Relaxed structures: C14H10N4O4

In C14H10N4O4 at 1 GPa, every O atom was replaced by S, Se or Te. Each began in the structure of C14H10N4O4, and the atoms and the lattice relaxed at 1 GPa within its symmetry.

C14H10N4O4 (P-1), at 1 GPa, relaxed in rVV10:
{"group": "P-1", "cell": {"a": 3.541, "b": 7.45, "c": 11.932, "alpha": 78.57, "beta": 83.3, "gamma": 84.26}, "sites": [["C", "2i", 0.0437, 0.9016, 0.5342], ["C", "2i", 0.2407, 0.9745, 0.1336], ["C", "2i", 0.3453, 0.6486, 0.1196], ["C", "2i", 0.372, 0.79, 0.1802], ["C", "2i", 0.3772, 0.4344, 0.6682], ["C", "2i", 0.4612, 0.4705, 0.1705], ["C", "2i", 0.4837, 0.2513, 0.7124], ["H", "2i", 0.2285, 0.6788, 0.037], ["H", "2i", 0.2615, 0.4748, 0.5855], ["H", "2i", 0.2806, 0.7637, 0.6701], ["H", "2i", 0.4404, 0.3547, 0.129], ["H", "2i", 0.4483, 0.145, 0.6649], ["N", "2i", 0.1223, 0.1231, 0.0963], ["N", "2i", 0.4042, 0.57, 0.7256], ["O", "2i", 0.0309, 0.2356, 0.4989], ["O", "2i", 0.2038, 0.9028, 0.6287]]}

C14H10N4S4 (P-1), at 1 GPa, relaxed in rVV10:
{"group": "P-1", "cell": {"a": 3.139, "b": 7.905, "c": 13.815, "alpha": 80.37, "beta": 83.83, "gamma": 89.83}, "sites": [["C", "2i", 0.0166, 0.0792, 0.4653], ["C", "2i", 0.2912, 0.318, 0.9121], ["C", "2i", 0.3091, 0.4931, 0.8844], ["C", "2i", 0.3147, 0.032, 0.8647], ["C", "2i", 0.331, 0.2129, 0.8379], ["C", "2i", 0.3871, 0.2913, 0.7374], ["C", "2i", 0.4033, 0.4675, 0.7137], ["H", "2i", 0.2479, 0.26, 0.9899], ["H", "2i", 0.2818, 0.584, 0.9354], ["H", "2i", 0.3767, 0.6962, 0.7671], ["H", "2i", 0.4189, 0.2147, 0.6788], ["H", "2i", 0.447, 0.5372, 0.6383], ["N", "2i", 0.3017, 0.8827, 0.8878], ["N", "2i", 0.3641, 0.5647, 0.7869], ["S", "2i", 0.0032, 0.7254, 0.4959], ["S", "2i", 0.0767, 0.0781, 0.3404]]}

C14H10N4S4 (P-1), at 1 GPa, relaxed in r2SCAN+D3(BJ):
{"group": "P-1", "cell": {"a": 3.101, "b": 7.855, "c": 13.771, "alpha": 99.46, "beta": 96.27, "gamma": 90.08}, "sites": [["C", "2i", 0.0172, 0.0798, 0.5345], ["C", "2i", 0.2933, 0.3171, 0.0884], ["C", "2i", 0.3073, 0.4922, 0.1155], ["C", "2i", 0.3198, 0.032, 0.1369], ["C", "2i", 0.3329, 0.2131, 0.163], ["C", "2i", 0.3855, 0.292, 0.263], ["C", "2i", 0.3971, 0.4682, 0.2857], ["H", "2i", 0.2526, 0.2588, 0.0111], ["H", "2i", 0.28, 0.5825, 0.0642], ["H", "2i", 0.3683, 0.6953, 0.2312], ["H", "2i", 0.4171, 0.216, 0.3218], ["H", "2i", 0.4366, 0.5388, 0.3606], ["N", "2i", 0.3085, 0.8831, 0.1142], ["N", "2i", 0.3581, 0.5642, 0.2123], ["S", "2i", 0.0013, 0.7263, 0.505], ["S", "2i", 0.0776, 0.0787, 0.6586]]}

C14H10N4Se4 (P-1), at 1 GPa, relaxed in rVV10:
{"group": "P-1", "cell": {"a": 3.116, "b": 7.989, "c": 14.402, "alpha": 99.73, "beta": 96.13, "gamma": 90.09}, "sites": [["C", "2i", 0.0157, 0.0757, 0.5321], ["C", "2i", 0.2915, 0.3088, 0.0829], ["C", "2i", 0.3035, 0.4827, 0.1063], ["C", "2i", 0.318, 0.0306, 0.1352], ["C", "2i", 0.329, 0.2099, 0.1567], ["C", "2i", 0.3776, 0.2949, 0.2524], ["C", "2i", 0.3875, 0.4692, 0.2717], ["H", "2i", 0.2538, 0.2477, 0.0089], ["H", "2i", 0.2775, 0.5687, 0.0553], ["H", "2i", 0.3581, 0.6903, 0.2137], ["H", "2i", 0.4074, 0.2239, 0.3107], ["H", "2i", 0.424, 0.5424, 0.3431], ["N", "2i", 0.3088, 0.8818, 0.1173], ["N", "2i", 0.3506, 0.56, 0.1989], ["Se", "2i", 0.004, 0.7096, 0.5076], ["Se", "2i", 0.0809, 0.0786, 0.6645]]}

C14H10N4Se4 (P-1), at 1 GPa, relaxed in r2SCAN+D3(BJ):
{"group": "P-1", "cell": {"a": 3.069, "b": 7.941, "c": 14.315, "alpha": 99.54, "beta": 96.09, "gamma": 90.03}, "sites": [["C", "2i", 0.0164, 0.0762, 0.5321], ["C", "2i", 0.2911, 0.3109, 0.0838], ["C", "2i", 0.303, 0.4844, 0.1074], ["C", "2i", 0.3181, 0.0322, 0.1358], ["C", "2i", 0.3288, 0.2115, 0.1575], ["C", "2i", 0.3776, 0.2954, 0.2531], ["C", "2i", 0.3871, 0.4695, 0.2723], ["H", "2i", 0.2535, 0.2503, 0.0099], ["H", "2i", 0.277, 0.5709, 0.0565], ["H", "2i", 0.3576, 0.6903, 0.2148], ["H", "2i", 0.4077, 0.2238, 0.3112], ["H", "2i", 0.4238, 0.5423, 0.3437], ["N", "2i", 0.3092, 0.884, 0.1179], ["N", "2i", 0.35, 0.5605, 0.1998], ["Se", "2i", 0.0028, 0.7118, 0.5079], ["Se", "2i", 0.0818, 0.0788, 0.6632]]}

C14H10N4Te4 (P-1), at 1 GPa, relaxed in rVV10:
{"group": "P-1", "cell": {"a": 3.231, "b": 8.315, "c": 14.9, "alpha": 79.83, "beta": 83.79, "gamma": 89.95}, "sites": [["C", "2i", 0.1201, 0.5383, 0.2583], ["C", "2i", 0.1295, 0.7058, 0.2395], ["C", "2i", 0.1763, 0.7903, 0.1468], ["C", "2i", 0.1858, 0.9631, 0.1277], ["C", "2i", 0.201, 0.5279, 0.0981], ["C", "2i", 0.2124, 0.6954, 0.0754], ["C", "2i", 0.4856, 0.9293, 0.5299], ["H", "2i", 0.0852, 0.4672, 0.3275], ["H", "2i", 0.101, 0.7731, 0.2961], ["H", "2i", 0.1488, 0.3262, 0.2023], ["H", "2i", 0.2262, 0.4464, 0.0485], ["H", "2i", 0.2487, 0.7546, 0.0036], ["N", "2i", 0.1557, 0.4514, 0.1879], ["N", "2i", 0.1921, 0.1068, 0.1149], ["Te", "2i", 0.4129, 0.9187, 0.6755], ["Te", "2i", 0.4898, 0.3007, 0.5167]]}

C14H10N4Te4 (P-1), at 1 GPa, relaxed in r2SCAN+D3(BJ):
{"group": "P-1", "cell": {"a": 3.18, "b": 8.232, "c": 14.855, "alpha": 99.73, "beta": 96.06, "gamma": 90.11}, "sites": [["C", "2i", 0.0155, 0.071, 0.5297], ["C", "2i", 0.2891, 0.3077, 0.0767], ["C", "2i", 0.3002, 0.4755, 0.0991], ["C", "2i", 0.316, 0.0388, 0.1291], ["C", "2i", 0.3255, 0.2121, 0.148], ["C", "2i", 0.3724, 0.2959, 0.2401], ["C", "2i", 0.3814, 0.4638, 0.2583], ["H", "2i", 0.2528, 0.2488, 0.0054], ["H", "2i", 0.2748, 0.5577, 0.0495], ["H", "2i", 0.3527, 0.6763, 0.2021], ["H", "2i", 0.4014, 0.2281, 0.2966], ["H", "2i", 0.4165, 0.5348, 0.3271], ["N", "2i", 0.309, 0.8951, 0.1161], ["N", "2i", 0.3455, 0.5512, 0.1881], ["Te", "2i", 0.0051, 0.6997, 0.5166], ["Te", "2i", 0.0861, 0.0802, 0.6734]]}
